Relaxed structures: Al2O3

In Al2O3, one O atom in 24 was replaced by N or P. All runs used one cell of 40 atoms, in which the atoms and the lattice relaxed.

N substituting for O in Al2O3 (R-3), 1 in 24, spin-polarized, relaxed in r2SCAN (VASP):
40
Lattice="-4.8209 -2.7892 4.4682 -4.8286 2.7806 -4.4817 -0.0113 -5.5358 -4.4541" pbc="T T T"
O -3.091 -2.847 -5.488
O -5.603 -1.236 -5.483
O -5.782 -4.151 -5.415
Al -4.776 -2.732 -4.847
Al -4.837 -5.533 -4.441
Al -7.291 -4.191 -4.075
Al -2.409 -4.153 -4.112
Al -4.836 0.004 -4.116
O -6.47 -5.709 -3.464
O -1.648 -5.676 -3.453
O -9.002 -4.084 -3.473
O -4.12 -4.058 -3.473
O -1.487 -2.713 -3.465
O -4.023 -1.512 -3.488
O -6.548 0.108 -3.472
O -3.898 1.437 -3.474
N -6.367 -2.731 -3.393
Al -2.441 -6.914 -2.212
Al -4.808 -2.781 -2.235
Al -2.409 1.372 -2.248
O -5.771 -7.001 -0.998
O -3.15 -5.634 -1.026
O -5.593 -4.026 -0.984
O -8.166 -2.825 -1.022
O -3.342 -2.825 -1.003
O -5.511 -1.468 -1.005
O -0.7 -1.475 -0.999
O -8.014 0.132 -1.006
O -3.197 0.135 -1.007
Al -4.836 -5.559 -0.354
Al -7.23 -1.396 -0.369
Al -2.416 -1.389 -0.348
Al -7.221 -4.159 -0.008
Al -2.421 -4.176 -0.02
Al -0.01 -0.011 -0.004
Al -4.823 -2.781 0.355
O -4.05 -4.304 1.01
O -6.539 -2.698 0.993
O -3.894 -1.342 1
Al -4.827 -5.547 2.235

N substituting for O in Al2O3 (R-3), 1 in 24, spin-polarized, relaxed in PBE (VASP):
40
Lattice="-4.872 -2.8209 4.5273 -4.8759 2.8101 -4.5382 -0.0113 -5.5909 -4.508" pbc="T T T"
O -3.125 -2.876 -5.553
O -5.657 -1.244 -5.554
O -5.836 -4.192 -5.482
Al -4.827 -2.754 -4.902
Al -4.885 -5.589 -4.49
Al -2.433 -4.194 -4.16
Al -4.884 0.006 -4.166
Al -7.366 -4.232 -4.116
O -6.536 -5.766 -3.502
O -1.666 -5.734 -3.493
O -9.093 -4.126 -3.512
O -4.159 -4.102 -3.51
O -1.501 -2.739 -3.508
O -4.063 -1.524 -3.531
O -6.613 0.109 -3.513
O -3.936 1.453 -3.518
N -6.42 -2.762 -3.449
Al -4.864 -2.811 -2.263
Al -2.434 1.386 -2.275
Al -2.471 -6.984 -2.236
O -5.832 -7.074 -1.005
O -3.186 -5.694 -1.037
O -5.654 -4.069 -0.993
O -8.248 -2.854 -1.032
O -3.379 -2.856 -1.012
O -5.569 -1.483 -1.016
O -0.708 -1.489 -1.01
O -8.095 0.133 -1.015
O -3.23 0.135 -1.019
Al -4.887 -5.618 -0.356
Al -7.304 -1.411 -0.372
Al -2.441 -1.405 -0.352
Al -7.297 -4.203 -0.003
Al -2.443 -4.224 -0.018
Al -0.011 -0.011 -0.002
Al -4.872 -2.812 0.36
O -4.092 -4.351 1.025
O -6.605 -2.726 1.009
O -3.936 -1.358 1.014
Al -4.877 -5.605 2.267

P substituting for O in Al2O3 (R-3), 1 in 24, spin-polarized, relaxed in r2SCAN (VASP):
40
Lattice="-4.8032 -2.8136 4.4642 -4.9668 2.8015 -4.6469 -0.0922 -5.5763 -4.5315" pbc="T T T"
O -5.727 -1.239 -5.701
O -5.939 -4.192 -5.587
O -3.219 -2.872 -5.638
Al -4.922 -2.759 -5.007
Al -4.967 -5.571 -4.559
Al -7.53 -4.352 -4.354
Al -2.507 -4.18 -4.271
Al -4.963 0.007 -4.295
O -9.266 -4.137 -3.777
O -6.653 -5.806 -3.66
O -6.683 0.187 -3.695
O -1.753 -5.698 -3.578
O -4.215 -4.086 -3.601
O -1.607 -2.748 -3.567
O -4.124 -1.512 -3.642
O -4.033 1.451 -3.628
P -6.713 -2.693 -3.213
Al -2.5 -6.959 -2.322
Al -4.695 -2.777 -2.278
Al -2.506 1.374 -2.336
O -3.221 -5.674 -1.159
O -8.276 -2.848 -1.155
O -8.099 0.098 -1.181
O -5.868 -7.052 -1.146
O -3.31 -2.812 -1.098
O -0.708 -1.479 -1.054
O -3.235 0.139 -1.06
O -5.611 -4.055 -1.027
O -5.498 -1.481 -1
Al -7.297 -1.435 -0.481
Al -4.909 -5.623 -0.448
Al -2.427 -1.371 -0.364
Al -2.481 -4.174 -0.218
Al -7.294 -4.203 -0.139
Al -0.035 -0.028 -0.044
Al -4.912 -2.791 0.335
O -4.153 -4.33 0.936
O -6.651 -2.736 0.906
O -3.916 -1.366 0.966
Al -4.889 -5.587 2.153

P substituting for O in Al2O3 (R-3), 1 in 24, spin-polarized, relaxed in PBE (VASP):
40
Lattice="-4.8539 -2.8459 4.521 -5.0141 2.8285 -4.7037 -0.095 -5.6337 -4.587" pbc="T T T"
O -5.78 -1.251 -5.777
O -5.997 -4.237 -5.651
O -3.256 -2.905 -5.706
Al -4.975 -2.788 -5.065
Al -5.018 -5.631 -4.613
Al -7.605 -4.4 -4.399
Al -2.535 -4.223 -4.322
Al -5.013 0.006 -4.345
O -9.36 -4.184 -3.822
O -6.721 -5.869 -3.699
O -4.167 -1.528 -3.687
O -6.746 0.188 -3.734
O -4.07 1.464 -3.676
O -1.774 -5.757 -3.621
O -4.26 -4.131 -3.641
O -1.626 -2.776 -3.613
P -6.782 -2.715 -3.255
Al -2.529 1.386 -2.364
Al -2.531 -7.033 -2.349
Al -4.746 -2.807 -2.305
O -5.93 -7.129 -1.156
O -3.258 -5.734 -1.177
O -8.354 -2.882 -1.169
O -8.178 0.098 -1.19
O -3.344 -2.846 -1.112
O -0.716 -1.494 -1.066
O -3.267 0.137 -1.071
O -5.671 -4.101 -1.04
O -5.554 -1.499 -1.01
Al -4.962 -5.686 -0.454
Al -7.37 -1.454 -0.487
Al -2.452 -1.389 -0.366
Al -2.503 -4.226 -0.233
Al -7.37 -4.251 -0.139
Al -0.036 -0.028 -0.042
Al -4.964 -2.824 0.343
O -4.198 -4.38 0.95
O -6.718 -2.768 0.921
O -3.957 -1.386 0.977
Al -4.939 -5.646 2.18
